Relaxed structures: Ti2AlN

The amount of Pb in Ti2AlN was varied, by putting it in place of one Ti atom in cells of 72, 32 and 8 atoms. In each cell the atoms and the lattice relaxed.

Ti2AlN (P63/mmc), relaxed in WC (GPAW):
{"group": "P6_3/mmc", "cell": {"a": 2.971, "c": 13.543}, "sites": [["Al", "2c", "1/3", "2/3", 0.25], ["N", "2a", 0, 0, 0], ["Ti", "4f", "1/3", "2/3", 0.5853]]}

Ti2AlN (P63/mmc), relaxed in MS2 (GPAW):
{"group": "P6_3/mmc", "cell": {"a": 2.983, "c": 13.586}, "sites": [["Al", "2c", "1/3", "2/3", 0.25], ["N", "2a", 0, 0, 0], ["Ti", "4f", "1/3", "2/3", 0.586]]}

Pb substituting for Ti in Ti2AlN (P63/mmc), 2.78% Pb, relaxed in r2SCAN (our DFT code):
{"group": "P3m1", "cell": {"a": 8.95, "c": 13.735}, "sites": [["Al", "1a", 0, 0, 0.2485], ["Al", "1b", "1/3", "2/3", 0.2497], ["Al", "1c", "2/3", "1/3", 0.2466], ["Al", "3d", 0.1023, 0.5511, 0.748], ["Al", "3d", 0.1361, 0.2721, 0.7619], ["Al", "3d", 0.4421, 0.221, 0.7504], ["Al", "6e", 0.0005, 0.3341, 0.2489], ["N", "3d", 0.2212, 0.1106, 0.9992], ["N", "3d", 0.2217, 0.4435, 0.498], ["N", "3d", 0.2226, 0.4452, 0.0013], ["N", "3d", 0.2317, 0.1159, 0.4879], ["N", "3d", 0.5558, 0.1115, 0.4978], ["N", "3d", 0.5561, 0.1121, 0.0023], ["Pb", "1a", 0, 0, 0.6438], ["Ti", "1a", 0, 0, 0.9092], ["Ti", "1b", "1/3", "2/3", 0.5846], ["Ti", "1b", "1/3", "2/3", 0.9114], ["Ti", "1c", "2/3", "1/3", 0.5847], ["Ti", "1c", "2/3", "1/3", 0.9143], ["Ti", "3d", 0.1101, 0.2202, 0.4128], ["Ti", "3d", 0.1104, 0.2208, 0.0846], ["Ti", "3d", 0.1111, 0.5556, 0.4137], ["Ti", "3d", 0.1126, 0.5563, 0.0861], ["Ti", "3d", 0.4442, 0.2221, 0.0856], ["Ti", "3d", 0.4497, 0.2248, 0.4109], ["Ti", "6e", 0.3302, 0.0021, 0.5809], ["Ti", "6e", 0.3362, 0.0011, 0.9178]]}

Pb substituting for Ti in Ti2AlN (P63/mmc), 2.78% Pb, relaxed in PBEsol (our DFT code):
{"group": "P3m1", "cell": {"a": 8.907, "c": 13.656}, "sites": [["Al", "1a", 0, 0, 0.2485], ["Al", "1b", "1/3", "2/3", 0.2496], ["Al", "1c", "2/3", "1/3", 0.2467], ["Al", "3d", 0.1047, 0.5523, 0.7479], ["Al", "3d", 0.1339, 0.2679, 0.7625], ["Al", "3d", 0.4423, 0.2211, 0.7503], ["Al", "6e", 0.0003, 0.334, 0.249], ["N", "3d", 0.2212, 0.1106, 0.9995], ["N", "3d", 0.2217, 0.4434, 0.4978], ["N", "3d", 0.2226, 0.4452, 0.0013], ["N", "3d", 0.2308, 0.1154, 0.4885], ["N", "3d", 0.5558, 0.1115, 0.4979], ["N", "3d", 0.5561, 0.1121, 0.0023], ["Pb", "1a", 0, 0, 0.6395], ["Ti", "1a", 0, 0, 0.911], ["Ti", "1b", "1/3", "2/3", 0.5832], ["Ti", "1b", "1/3", "2/3", 0.9131], ["Ti", "1c", "2/3", "1/3", 0.584], ["Ti", "1c", "2/3", "1/3", 0.9151], ["Ti", "3d", 0.1104, 0.2207, 0.413], ["Ti", "3d", 0.1106, 0.2212, 0.0843], ["Ti", "3d", 0.1111, 0.5555, 0.4141], ["Ti", "3d", 0.1123, 0.5562, 0.0856], ["Ti", "3d", 0.444, 0.222, 0.0852], ["Ti", "3d", 0.45, 0.225, 0.4115], ["Ti", "6e", 0.3301, 0.0018, 0.5804], ["Ti", "6e", 0.3362, 0.0012, 0.9181]]}

Pb substituting for Ti in Ti2AlN (P63/mmc), 2.78% Pb, relaxed in HSE06 (our DFT code):
{"group": "P3m1", "cell": {"a": 8.91, "c": 13.686}, "sites": [["Al", "1a", 0, 0, 0.2489], ["Al", "1b", "1/3", "2/3", 0.2498], ["Al", "1c", "2/3", "1/3", 0.2463], ["Al", "3d", 0.1036, 0.5518, 0.748], ["Al", "3d", 0.1348, 0.2695, 0.7626], ["Al", "3d", 0.4419, 0.2209, 0.7504], ["Al", "6e", 0.0003, 0.334, 0.2488], ["N", "3d", 0.2211, 0.1106, 0.9995], ["N", "3d", 0.222, 0.4441, 0.4978], ["N", "3d", 0.2226, 0.4452, 0.0015], ["N", "3d", 0.2322, 0.1161, 0.4873], ["N", "3d", 0.5558, 0.1117, 0.4976], ["N", "3d", 0.556, 0.112, 0.0023], ["Pb", "1a", 0, 0, 0.6425], ["Ti", "1a", 0, 0, 0.9098], ["Ti", "1b", "1/3", "2/3", 0.5838], ["Ti", "1b", "1/3", "2/3", 0.9122], ["Ti", "1c", "2/3", "1/3", 0.584], ["Ti", "1c", "2/3", "1/3", 0.9145], ["Ti", "3d", 0.1102, 0.2205, 0.0846], ["Ti", "3d", 0.1103, 0.2206, 0.4133], ["Ti", "3d", 0.1107, 0.5553, 0.4139], ["Ti", "3d", 0.1128, 0.5564, 0.086], ["Ti", "3d", 0.4442, 0.2221, 0.0851], ["Ti", "3d", 0.4501, 0.225, 0.411], ["Ti", "6e", 0.3297, 0.0018, 0.5805], ["Ti", "6e", 0.3362, 0.0011, 0.9183]]}

Pb substituting for Ti in Ti2AlN (P63/mmc), 6.25% Pb, relaxed in r2SCAN (our DFT code):
{"group": "P3m1", "cell": {"a": 5.976, "c": 13.988}, "sites": [["Al", "1a", 0, 0, 0.2475], ["Al", "1c", "2/3", "1/3", 0.751], ["Al", "3d", 0.0039, 0.5019, 0.2464], ["Al", "3d", 0.1837, 0.3675, 0.7659], ["N", "1b", "1/3", "2/3", 0.0035], ["N", "1b", "1/3", "2/3", 0.4939], ["N", "3d", 0.3317, 0.1658, 0.0036], ["N", "3d", 0.3476, 0.1738, 0.4829], ["Pb", "1a", 0, 0, 0.6298], ["Ti", "1a", 0, 0, 0.9159], ["Ti", "1c", "2/3", "1/3", 0.0873], ["Ti", "1c", "2/3", "1/3", 0.403], ["Ti", "3d", 0.166, 0.332, 0.4096], ["Ti", "3d", 0.1663, 0.3326, 0.0861], ["Ti", "3d", 0.5012, 0.0025, 0.921], ["Ti", "3d", 0.5033, 0.0066, 0.5739]]}

Pb substituting for Ti in Ti2AlN (P63/mmc), 6.25% Pb, relaxed in PBEsol (our DFT code):
{"group": "P3m1", "cell": {"a": 5.946, "c": 13.909}, "sites": [["Al", "1a", 0, 0, 0.2475], ["Al", "1c", "2/3", "1/3", 0.7505], ["Al", "3d", 0.0031, 0.5016, 0.2465], ["Al", "3d", 0.1827, 0.3653, 0.7661], ["N", "1b", "1/3", "2/3", 0.0036], ["N", "1b", "1/3", "2/3", 0.4936], ["N", "3d", 0.3317, 0.1658, 0.0036], ["N", "3d", 0.3457, 0.1729, 0.4837], ["Pb", "1a", 0, 0, 0.6273], ["Ti", "1a", 0, 0, 0.9171], ["Ti", "1c", "2/3", "1/3", 0.0867], ["Ti", "1c", "2/3", "1/3", 0.4039], ["Ti", "3d", 0.1664, 0.3327, 0.4098], ["Ti", "3d", 0.1664, 0.3327, 0.0858], ["Ti", "3d", 0.5012, 0.0024, 0.9215], ["Ti", "3d", 0.5029, 0.0059, 0.573]]}

Pb substituting for Ti in Ti2AlN (P63/mmc), 6.25% Pb, relaxed in HSE06 (our DFT code):
{"group": "P3m1", "cell": {"a": 5.951, "c": 13.95}, "sites": [["Al", "1a", 0, 0, 0.2476], ["Al", "1c", "2/3", "1/3", 0.7509], ["Al", "3d", 0.0037, 0.5019, 0.2462], ["Al", "3d", 0.1834, 0.3668, 0.7667], ["N", "1b", "1/3", "2/3", 0.0037], ["N", "1b", "1/3", "2/3", 0.4933], ["N", "3d", 0.3315, 0.1658, 0.004], ["N", "3d", 0.3491, 0.1745, 0.4819], ["Pb", "1a", 0, 0, 0.6297], ["Ti", "1a", 0, 0, 0.917], ["Ti", "1c", "2/3", "1/3", 0.0873], ["Ti", "1c", "2/3", "1/3", 0.4022], ["Ti", "3d", 0.1661, 0.3321, 0.41], ["Ti", "3d", 0.1663, 0.3326, 0.0861], ["Ti", "3d", 0.5013, 0.0026, 0.9216], ["Ti", "3d", 0.5032, 0.0065, 0.5728]]}

Pb substituting for Ti in Ti2AlN (P63/mmc), 25% Pb, relaxed in r2SCAN (our DFT code):
8
Lattice="3.081 0 0 -1.5405 2.6682 0 0 0 15.3021" pbc="T T T"
N 0 0 0.175
Ti 1.541 0.889 1.299
Al 0 1.779 3.519
Ti 1.541 0.889 5.895
N 0 0 6.597
Pb 0 1.779 9.572
Al 1.541 0.889 12.172
Ti 0 1.779 14.328

Pb substituting for Ti in Ti2AlN (P63/mmc), 25% Pb, relaxed in PBEsol (our DFT code):
8
Lattice="3.0687 0 0 -1.5344 2.6576 0 0 0 15.0099" pbc="T T T"
N 0 0 0.166
Ti 1.534 0.886 1.274
Al 0 1.772 3.483
Ti 1.534 0.886 5.821
N 0 0 6.541
Pb 0 1.772 9.296
Al 1.534 0.886 11.901
Ti 0 1.772 14.053

Pb substituting for Ti in Ti2AlN (P63/mmc), 25% Pb, relaxed in WC (GPAW):
8
Lattice="3.0743 0 0 -1.5372 2.6625 0 0 0 15.0245" pbc="T T T"
N 0 0 0.167
Ti 1.537 0.887 1.28
Al 0 1.775 3.487
Ti 1.537 0.887 5.827
N 0 0 6.548
Pb 0 1.775 9.3
Al 1.537 0.887 11.912
Ti 0 1.775 14.065

Pb substituting for Ti in Ti2AlN (P63/mmc), 25% Pb, relaxed in MS2 (GPAW):
8
Lattice="3.0793 0 0 -1.5397 2.6668 0 0 0 15.1445" pbc="T T T"
N 0 0 0.166
Ti 1.54 0.889 1.296
Al 0 1.778 3.508
Ti 1.54 0.889 5.862
N 0 0 6.593
Pb 0 1.778 9.418
Al 1.54 0.889 12
Ti 0 1.778 14.162

Pb substituting for Ti in Ti2AlN (P63/mmc), 25% Pb, relaxed in HSE06 (our DFT code):
8
Lattice="3.0704 0 0 -1.5352 2.659 0 0 0 15.3624" pbc="T T T"
N 0 0 0.181
Ti 1.535 0.886 1.294
Al 0 1.773 3.514
Ti 1.535 0.886 5.9
N 0 0 6.583
Pb 0 1.773 9.668
Al 1.535 0.886 12.24
Ti 0 1.773 14.389
